Relaxed structures: Ta2GaC

In Ta2GaC, one Ta atom in 16 was replaced by V, Zr or W. All runs used one cell of 32 atoms, in which the atoms and the lattice relaxed.

Ta2GaC (P63/mmc), relaxed in r2SCAN+rVV10:
{"group": "P6_3/mmc", "cell": {"a": 3.097, "c": 13.541}, "sites": [["C", "2a", 0, 0, 0], ["Ga", "2c", "1/3", "2/3", 0.25], ["Ta", "4f", "1/3", "2/3", 0.5911]]}

Ta2GaC (P63/mmc), relaxed in HSEsol:
{"group": "P6_3/mmc", "cell": {"a": 3.082, "c": 13.491}, "sites": [["C", "2a", 0, 0, 0], ["Ga", "2d", "1/3", "2/3", 0.75], ["Ta", "4f", "1/3", "2/3", 0.0904]]}

V substituting for Ta in Ta2GaC (P63/mmc), 1 in 16, relaxed in r2SCAN:
{"group": "P3m1", "cell": {"a": 6.196, "c": 13.509}, "sites": [["C", "1b", "1/3", "2/3", 0.5011], ["C", "1b", "1/3", "2/3", 0.9993], ["C", "3d", 0.33, 0.165, 0.5033], ["C", "3d", 0.3351, 0.1675, 0.9993], ["Ga", "1a", 0, 0, 0.2506], ["Ga", "1c", "2/3", "1/3", 0.7493], ["Ga", "3d", 0.0003, 0.5002, 0.251], ["Ga", "3d", 0.158, 0.3159, 0.7469], ["Ta", "1a", 0, 0, 0.9104], ["Ta", "1c", "2/3", "1/3", 0.0908], ["Ta", "1c", "2/3", "1/3", 0.4107], ["Ta", "3d", 0.0002, 0.5001, 0.592], ["Ta", "3d", 0.001, 0.5005, 0.9069], ["Ta", "3d", 0.1661, 0.3321, 0.411], ["Ta", "3d", 0.1669, 0.3338, 0.0908], ["V", "1a", 0, 0, 0.5839]]}

V substituting for Ta in Ta2GaC (P63/mmc), 1 in 16, relaxed in PBEsol:
{"group": "P3m1", "cell": {"a": 6.172, "c": 13.438}, "sites": [["C", "1b", "1/3", "2/3", 0.5011], ["C", "1b", "1/3", "2/3", 0.9992], ["C", "3d", 0.3295, 0.1648, 0.5033], ["C", "3d", 0.335, 0.1675, 0.9993], ["Ga", "1a", 0, 0, 0.2506], ["Ga", "1c", "2/3", "1/3", 0.7494], ["Ga", "3d", 0.1584, 0.3167, 0.7469], ["Ga", "3d", 0.5, 0, 0.251], ["Ta", "1a", 0, 0, 0.9105], ["Ta", "1c", "2/3", "1/3", 0.0905], ["Ta", "1c", "2/3", "1/3", 0.4113], ["Ta", "3d", 0.0003, 0.5001, 0.5918], ["Ta", "3d", 0.0009, 0.5005, 0.9073], ["Ta", "3d", 0.1661, 0.3322, 0.4112], ["Ta", "3d", 0.1669, 0.3338, 0.0905], ["V", "1a", 0, 0, 0.5835]]}

V substituting for Ta in Ta2GaC (P63/mmc), 1 in 16, relaxed in r2SCAN+rVV10:
{"group": "P3m1", "cell": {"a": 6.179, "c": 13.48}, "sites": [["C", "1b", "1/3", "2/3", 0.5011], ["C", "1b", "1/3", "2/3", 0.9992], ["C", "3d", 0.3298, 0.1649, 0.5034], ["C", "3d", 0.3351, 0.1676, 0.9993], ["Ga", "1a", 0, 0, 0.2506], ["Ga", "1c", "2/3", "1/3", 0.7493], ["Ga", "3d", 0.0002, 0.5001, 0.251], ["Ga", "3d", 0.1579, 0.3157, 0.7469], ["Ta", "1a", 0, 0, 0.9102], ["Ta", "1c", "2/3", "1/3", 0.091], ["Ta", "1c", "2/3", "1/3", 0.4106], ["Ta", "3d", 0.0002, 0.5001, 0.5923], ["Ta", "3d", 0.001, 0.5005, 0.9067], ["Ta", "3d", 0.1661, 0.3321, 0.4108], ["Ta", "3d", 0.1669, 0.3338, 0.091], ["V", "1a", 0, 0, 0.5842]]}

V substituting for Ta in Ta2GaC (P63/mmc), 1 in 16, relaxed in HSE06:
{"group": "P3m1", "cell": {"a": 6.187, "c": 13.521}, "sites": [["C", "1b", "1/3", "2/3", 0.501], ["C", "1b", "1/3", "2/3", 0.9992], ["C", "3d", 0.3298, 0.1649, 0.5035], ["C", "3d", 0.3349, 0.1674, 0.9992], ["Ga", "1a", 0, 0, 0.2506], ["Ga", "1c", "2/3", "1/3", 0.7494], ["Ga", "3d", 0.0002, 0.5001, 0.2511], ["Ga", "3d", 0.1582, 0.3164, 0.7468], ["Ta", "1a", 0, 0, 0.9108], ["Ta", "1c", "2/3", "1/3", 0.09], ["Ta", "1c", "2/3", "1/3", 0.4119], ["Ta", "3d", 0.0003, 0.5002, 0.5914], ["Ta", "3d", 0.0009, 0.5005, 0.9077], ["Ta", "3d", 0.1661, 0.3321, 0.4119], ["Ta", "3d", 0.1669, 0.3338, 0.0901], ["V", "1a", 0, 0, 0.5823]]}

V substituting for Ta in Ta2GaC (P63/mmc), 1 in 16, relaxed in HSEsol:
{"group": "P3m1", "cell": {"a": 6.15, "c": 13.421}, "sites": [["C", "1b", "1/3", "2/3", 0.501], ["C", "1b", "1/3", "2/3", 0.9992], ["C", "3d", 0.3293, 0.1647, 0.5036], ["C", "3d", 0.335, 0.1675, 0.9992], ["Ga", "1a", 0, 0, 0.2506], ["Ga", "1c", "2/3", "1/3", 0.7493], ["Ga", "3d", 0.0001, 0.5, 0.2511], ["Ga", "3d", 0.1578, 0.3155, 0.7467], ["Ta", "1a", 0, 0, 0.9106], ["Ta", "1c", "2/3", "1/3", 0.0903], ["Ta", "1c", "2/3", "1/3", 0.4118], ["Ta", "3d", 0.0005, 0.5002, 0.5918], ["Ta", "3d", 0.001, 0.5005, 0.9073], ["Ta", "3d", 0.1661, 0.3322, 0.4115], ["Ta", "3d", 0.1669, 0.3338, 0.0904], ["V", "1a", 0, 0, 0.5826]]}

Zr substituting for Ta in Ta2GaC (P63/mmc), 1 in 16, relaxed in r2SCAN:
{"group": "P3m1", "cell": {"a": 6.234, "c": 13.601}, "sites": [["C", "1b", "1/3", "2/3", 0.0007], ["C", "1b", "1/3", "2/3", 0.4994], ["C", "3d", 0.332, 0.166, 0.0006], ["C", "3d", 0.3368, 0.1684, 0.4976], ["Ga", "1a", 0, 0, 0.2497], ["Ga", "1c", "2/3", "1/3", 0.7496], ["Ga", "3d", 0.0027, 0.5013, 0.2492], ["Ga", "3d", 0.1744, 0.3487, 0.7524], ["Ta", "1a", 0, 0, 0.9074], ["Ta", "1c", "2/3", "1/3", 0.0917], ["Ta", "1c", "2/3", "1/3", 0.406], ["Ta", "3d", 0.1663, 0.3326, 0.0907], ["Ta", "3d", 0.1665, 0.3329, 0.4086], ["Ta", "3d", 0.5006, 0.0012, 0.9115], ["Ta", "3d", 0.5011, 0.0021, 0.589], ["Zr", "1a", 0, 0, 0.5969]]}

Zr substituting for Ta in Ta2GaC (P63/mmc), 1 in 16, relaxed in PBEsol:
{"group": "P3m1", "cell": {"a": 6.21, "c": 13.523}, "sites": [["C", "1b", "1/3", "2/3", 0.0008], ["C", "1b", "1/3", "2/3", 0.4993], ["C", "3d", 0.3321, 0.1661, 0.0006], ["C", "3d", 0.3365, 0.1682, 0.4978], ["Ga", "1a", 0, 0, 0.2496], ["Ga", "1c", "2/3", "1/3", 0.7496], ["Ga", "3d", 0.0022, 0.5011, 0.2493], ["Ga", "3d", 0.1736, 0.3472, 0.7522], ["Ta", "1a", 0, 0, 0.9081], ["Ta", "1c", "2/3", "1/3", 0.0913], ["Ta", "1c", "2/3", "1/3", 0.4065], ["Ta", "3d", 0.1664, 0.3327, 0.0904], ["Ta", "3d", 0.1664, 0.3329, 0.4089], ["Ta", "3d", 0.5005, 0.0009, 0.9116], ["Ta", "3d", 0.5009, 0.0018, 0.5887], ["Zr", "1a", 0, 0, 0.5962]]}

Zr substituting for Ta in Ta2GaC (P63/mmc), 1 in 16, relaxed in r2SCAN+rVV10:
{"group": "P3m1", "cell": {"a": 6.216, "c": 13.574}, "sites": [["C", "1b", "1/3", "2/3", 0.0007], ["C", "1b", "1/3", "2/3", 0.4994], ["C", "3d", 0.332, 0.166, 0.0006], ["C", "3d", 0.3367, 0.1684, 0.4976], ["Ga", "1a", 0, 0, 0.2497], ["Ga", "1c", "2/3", "1/3", 0.7496], ["Ga", "3d", 0.0026, 0.5013, 0.2492], ["Ga", "3d", 0.1743, 0.3486, 0.7524], ["Ta", "1a", 0, 0, 0.9071], ["Ta", "1c", "2/3", "1/3", 0.0919], ["Ta", "1c", "2/3", "1/3", 0.4058], ["Ta", "3d", 0.1663, 0.3326, 0.0909], ["Ta", "3d", 0.1665, 0.333, 0.4083], ["Ta", "3d", 0.5006, 0.0012, 0.9113], ["Ta", "3d", 0.501, 0.0021, 0.5893], ["Zr", "1a", 0, 0, 0.5971]]}

Zr substituting for Ta in Ta2GaC (P63/mmc), 1 in 16, relaxed in HSE06:
{"group": "P3m1", "cell": {"a": 6.221, "c": 13.628}, "sites": [["C", "1b", "1/3", "2/3", 0.0006], ["C", "1b", "1/3", "2/3", 0.4995], ["C", "3d", 0.3323, 0.1662, 0.0006], ["C", "3d", 0.3365, 0.1683, 0.4978], ["Ga", "1a", 0, 0, 0.2496], ["Ga", "1c", "2/3", "1/3", 0.7496], ["Ga", "3d", 0.0024, 0.5012, 0.2492], ["Ga", "3d", 0.1731, 0.3463, 0.7523], ["Ta", "1a", 0, 0, 0.9085], ["Ta", "1c", "2/3", "1/3", 0.0909], ["Ta", "1c", "2/3", "1/3", 0.4067], ["Ta", "3d", 0.1663, 0.3327, 0.0899], ["Ta", "3d", 0.1665, 0.333, 0.4093], ["Ta", "3d", 0.5005, 0.001, 0.9121], ["Ta", "3d", 0.501, 0.0021, 0.5884], ["Zr", "1a", 0, 0, 0.5956]]}

Zr substituting for Ta in Ta2GaC (P63/mmc), 1 in 16, relaxed in HSEsol:
{"group": "P3m1", "cell": {"a": 6.186, "c": 13.525}, "sites": [["C", "1b", "1/3", "2/3", 0.0006], ["C", "1b", "1/3", "2/3", 0.4995], ["C", "3d", 0.3322, 0.1661, 0.0006], ["C", "3d", 0.3364, 0.1682, 0.4979], ["Ga", "1a", 0, 0, 0.2496], ["Ga", "1c", "2/3", "1/3", 0.7496], ["Ga", "3d", 0.0024, 0.5012, 0.2492], ["Ga", "3d", 0.1733, 0.3466, 0.7523], ["Ta", "1a", 0, 0, 0.9082], ["Ta", "1c", "2/3", "1/3", 0.0911], ["Ta", "1c", "2/3", "1/3", 0.4065], ["Ta", "3d", 0.1663, 0.3327, 0.0902], ["Ta", "3d", 0.1665, 0.333, 0.409], ["Ta", "3d", 0.5005, 0.001, 0.9118], ["Ta", "3d", 0.501, 0.0021, 0.5887], ["Zr", "1a", 0, 0, 0.5959]]}

W substituting for Ta in Ta2GaC (P63/mmc), 1 in 16, relaxed in r2SCAN:
{"group": "P3m1", "cell": {"a": 6.214, "c": 13.501}, "sites": [["C", "1b", "1/3", "2/3", 0.5005], ["C", "1b", "1/3", "2/3", 0.9994], ["C", "3d", 0.3347, 0.1673, 0.9996], ["C", "3d", 0.3352, 0.1676, 0.5013], ["Ga", "1a", 0, 0, 0.2504], ["Ga", "1c", "2/3", "1/3", 0.7497], ["Ga", "3d", 0.0007, 0.5003, 0.2506], ["Ga", "3d", 0.1611, 0.3221, 0.7484], ["Ta", "1a", 0, 0, 0.911], ["Ta", "1c", "2/3", "1/3", 0.0907], ["Ta", "1c", "2/3", "1/3", 0.4103], ["Ta", "3d", 0.0004, 0.5002, 0.9075], ["Ta", "3d", 0.0009, 0.5005, 0.5914], ["Ta", "3d", 0.1665, 0.333, 0.4105], ["Ta", "3d", 0.167, 0.334, 0.0908], ["W", "1a", 0, 0, 0.5874]]}

W substituting for Ta in Ta2GaC (P63/mmc), 1 in 16, relaxed in PBEsol:
{"group": "P3m1", "cell": {"a": 6.187, "c": 13.445}, "sites": [["C", "1b", "1/3", "2/3", 0.5005], ["C", "1b", "1/3", "2/3", 0.9994], ["C", "3d", 0.3346, 0.1673, 0.5012], ["C", "3d", 0.3347, 0.1673, 0.9997], ["Ga", "1a", 0, 0, 0.2503], ["Ga", "1c", "2/3", "1/3", 0.7498], ["Ga", "3d", 0.0005, 0.5002, 0.2506], ["Ga", "3d", 0.1616, 0.3232, 0.7485], ["Ta", "1a", 0, 0, 0.9109], ["Ta", "1c", "2/3", "1/3", 0.0905], ["Ta", "1c", "2/3", "1/3", 0.4105], ["Ta", "3d", 0.0004, 0.5002, 0.9079], ["Ta", "3d", 0.0008, 0.5004, 0.5912], ["Ta", "3d", 0.1666, 0.3331, 0.4106], ["Ta", "3d", 0.1669, 0.3339, 0.0906], ["W", "1a", 0, 0, 0.5872]]}

W substituting for Ta in Ta2GaC (P63/mmc), 1 in 16, relaxed in r2SCAN+rVV10:
{"group": "P3m1", "cell": {"a": 6.197, "c": 13.473}, "sites": [["C", "1b", "1/3", "2/3", 0.5005], ["C", "1b", "1/3", "2/3", 0.9994], ["C", "3d", 0.3347, 0.1673, 0.9996], ["C", "3d", 0.3351, 0.1675, 0.5013], ["Ga", "1a", 0, 0, 0.2504], ["Ga", "1c", "2/3", "1/3", 0.7497], ["Ga", "3d", 0.0006, 0.5003, 0.2506], ["Ga", "3d", 0.1611, 0.3223, 0.7485], ["Ta", "1a", 0, 0, 0.9107], ["Ta", "1c", "2/3", "1/3", 0.0909], ["Ta", "1c", "2/3", "1/3", 0.41], ["Ta", "3d", 0.0004, 0.5002, 0.9073], ["Ta", "3d", 0.0009, 0.5005, 0.5916], ["Ta", "3d", 0.1665, 0.333, 0.4103], ["Ta", "3d", 0.167, 0.334, 0.091], ["W", "1a", 0, 0, 0.5878]]}

W substituting for Ta in Ta2GaC (P63/mmc), 1 in 16, relaxed in HSE06:
{"group": "P3m1", "cell": {"a": 6.205, "c": 13.518}, "sites": [["C", "1b", "1/3", "2/3", 0.5005], ["C", "1b", "1/3", "2/3", 0.9994], ["C", "3d", 0.3346, 0.1673, 0.9996], ["C", "3d", 0.3354, 0.1677, 0.5013], ["Ga", "1a", 0, 0, 0.2504], ["Ga", "1c", "2/3", "1/3", 0.7497], ["Ga", "3d", 0.0008, 0.5004, 0.2506], ["Ga", "3d", 0.1613, 0.3225, 0.7484], ["Ta", "1a", 0, 0, 0.9116], ["Ta", "1c", "2/3", "1/3", 0.0899], ["Ta", "1c", "2/3", "1/3", 0.4111], ["Ta", "3d", 0.0003, 0.5002, 0.9082], ["Ta", "3d", 0.0009, 0.5005, 0.5906], ["Ta", "3d", 0.1665, 0.333, 0.4114], ["Ta", "3d", 0.167, 0.3341, 0.0901], ["W", "1a", 0, 0, 0.5866]]}

W substituting for Ta in Ta2GaC (P63/mmc), 1 in 16, relaxed in HSEsol:
{"group": "P3m1", "cell": {"a": 6.17, "c": 13.414}, "sites": [["C", "1b", "1/3", "2/3", 0.5005], ["C", "1b", "1/3", "2/3", 0.9993], ["C", "3d", 0.3347, 0.1674, 0.9996], ["C", "3d", 0.3353, 0.1676, 0.5013], ["Ga", "1a", 0, 0, 0.2504], ["Ga", "1c", "2/3", "1/3", 0.7497], ["Ga", "3d", 0.0008, 0.5004, 0.2506], ["Ga", "3d", 0.1612, 0.3223, 0.7484], ["Ta", "1a", 0, 0, 0.9113], ["Ta", "1c", "2/3", "1/3", 0.0903], ["Ta", "1c", "2/3", "1/3", 0.4108], ["Ta", "3d", 0.0003, 0.5002, 0.908], ["Ta", "3d", 0.0009, 0.5005, 0.5909], ["Ta", "3d", 0.1665, 0.3331, 0.411], ["Ta", "3d", 0.167, 0.334, 0.0904], ["W", "1a", 0, 0, 0.5868]]}
